Orthorhombic Mn2RuCo from first principles

Mn2RuCo was built from Mn2FeCo (Pmmm; itself made from Fe by substitution) by replacing Fe by Ru.

Method
The geometry is from LDA (our DFT code, 420 eV cutoff) under symmetry constraints. Single-point runs followed with r2SCAN (our DFT code) and PBE (VASP).

Computing times, on virtual CPUs of a shared Intel Xeon (Granite Rapids) server
Method | k-points | One run
LDA (our DFT code) | 15×10×10 | 93 s on 4 CPUs
PBE (VASP) | 15×10×10 | not given
r2SCAN (our DFT code) | 15×10×10 | 2.3 min on 4 CPUs
One run is the wall time to compute the 4-atom cell from scratch, at fixed geometry with those k-points, plus any analysis of its bands, orbitals and charges, which differs between methods.

The density of states is a broadened average over interpolated bands, and can be 20% or more from the value at the Fermi level itself. The formation energy's elemental references include antiferromagnetic fcc Mn. The Fermi velocity is from interpolated bands, which at times puts it 10 to 20% too low. The spins were started parallel, and another order may lie lower.

Properties
Property | Method and value
Formation energy (eV/atom) | LDA gives 0.279
Spin moment per atom (μB) | LDA gives 1.12, r2SCAN gives 1.87, PBE gives 1.32
Volume per atom (Å³) | LDA gives 11.22
Density of states at E_F (states/eV per atom) | LDA gives 1.71, r2SCAN gives 0.95, PBE gives 1.57
Mean Fermi velocity (10⁵ m/s) | LDA gives 2.5, r2SCAN gives 3.3, PBE gives 2.5

It has no band gap in LDA, and the states at the Fermi level are mainly Mn d, Co d and Ru d. The machine-learned potential MACE-MPA-0 has no result, as it relaxes the parent to another structure.

Stability
In LDA it is unstable against its elements.

Structure
The crystal is orthorhombic (Pmmm). Its primitive cell in extended XYZ format, in Å:
4
Lattice="2.7251 0 0 0 0 -4.0239 0 4.0946 0" pbc="T T T"
Mn 1.363 0 -2.012
Mn 0 2.047 -2.012
Ru 0 0 0
Co 1.363 2.047 0